Computed properties of AgSbF4 (Pmn21)

The starting structure is that of CaH2 (Pnma), with Ca replaced by equal parts of Ag and Sb and H replaced by F in one ordered arrangement.

VASP relaxed the cell in PBEsol, with PBE PAW potentials (F, Ag, Sb), a 520 eV cutoff, Gaussian smearing of 0.02 eV. That geometry also served for the hybrid HSE06@PBE (GPAW) and r2SCAN (VASP). A copy was also relaxed with the machine-learned potential PET-MAD-S 1.6.

Computing times, on virtual CPUs of a shared Intel Xeon server
Method | k-points | One run
PBEsol (VASP) | 7×4×3 | not given
r2SCAN (VASP) | 7×4×3 | not given
HSE06@PBE (GPAW) | 4×2×2 | 3.5 min on 2 CPUs
PET-MAD-S 1.6 | n/a | under 1 s on 1 CPU
One run is the wall time to compute the 12-atom cell from scratch, at fixed geometry with those k-points, plus any analysis of its bands, orbitals and charges, which differs between methods.

A machine-learned potential finds that this structure, once disturbed, distorts and gains at least 32 meV per atom. Spin-orbit coupling is left out of the properties listed below, though the crystal holds Sb.

Property | Method and value
Band gap (eV) | PBEsol gives 2.26, HSE06@PBE gives 4.19, r2SCAN gives 2.74
Formation energy (eV/atom) | PBEsol gives −1.819, PET-MAD-S 1.6 gives −1.998
Volume per atom (Å³) | PBEsol gives 13.73, PET-MAD-S 1.6 gives 13.89
Harmonic-mean electron mass (m_e) | PBEsol gives 0.610, r2SCAN gives 0.604

In PBEsol the gap is indirect; the valence edge is mainly Ag d; the conduction edge is mainly Ag s, Sb p and F p.

At 0 K, PET-MAD-S 1.6 finds it unstable, with imaginary vibration at the zone centre (down to 97i cm⁻¹).

The crystal is orthorhombic, Pmn21 (No. 31), with a = 3.657 Å, b = 6.065 Å, c = 7.429 Å. Its sites are F 2a (0, 0.665, 0.354), 2a (0, 0.270, 0.142), 2a (0, 0.134, 0.581), 2a (0, 0.619, 0.948); Ag 2a (0, 0.014, 0.882); Sb 2a (0, 0.493, 0.593). Sb has 6 F at 2.06 to 2.35 Å.